Crystal record: Hf4SnSe8Te2 (P3m1)

The starting structure is that of HfSe2 (P-3m1), with 1/5 of the Se replaced by Te and 1/5 of the Hf replaced by Sn in one ordered arrangement.

Method
Structure relaxed by r2SCAN+rVV10 in the program VASP. Relaxed separately: rev-vdW-DF2 (VASP).

Computing times, on virtual CPUs of a shared Intel Xeon server
Method | k-points | One run
r2SCAN+rVV10 (VASP) | 11×11×1 | 4.4 min on 16 CPUs
rev-vdW-DF2 (VASP) | 11×11×1 | 2.2 min on 16 CPUs
SCAN (VASP) | 11×11×1 | 52 min on 2 CPUs
TM (VASP) | 11×11×1 | 12 min on 2 CPUs
HSE06 (VASP) | 10×10×1 | 61 min on 16 CPUs
One run is the wall time to compute the 15-atom cell from scratch, at fixed geometry with those k-points, plus any analysis of its bands, orbitals and charges, which differs between methods. HSE06 (VASP) takes its exact exchange from every second k-point along each axis.

The density of states is a broadened average over interpolated bands, and can be 20% or more from the value at the Fermi level itself.

Properties
Formation energy (eV/atom): r2SCAN+rVV10 gives −1.210, rev-vdW-DF2 gives −1.035
Volume per atom (Å³): r2SCAN+rVV10 gives 26.57, rev-vdW-DF2 gives 26.18
Density of states within 0.4 eV of E_F (states/eV per atom): r2SCAN+rVV10 gives 0.12, rev-vdW-DF2 gives 0.17

It has no band gap in r2SCAN+rVV10. It has none in HSE06 either.

Structure
Trigonal, P3m1 (No. 156), with a = 3.806 Å, c = 31.764 Å
Se 1c (2/3, 1/3, 0.1529), 1b (1/3, 2/3, 0.0551), 1c (2/3, 1/3, 0.3470), 1b (1/3, 2/3, 0.2493), 1c (2/3, 1/3, 0.5408), 1b (1/3, 2/3, 0.4434), 1c (2/3, 1/3, 0.9552), 1b (1/3, 2/3, 0.8578)
Sn 1a (0, 0, 0.0052)
Te 1c (2/3, 1/3, 0.7527), 1b (1/3, 2/3, 0.6459)
Hf 1a (0, 0, 0.2011), 1a (0, 0, 0.3951), 1a (0, 0, 0.5876), 1a (0, 0, 0.8111)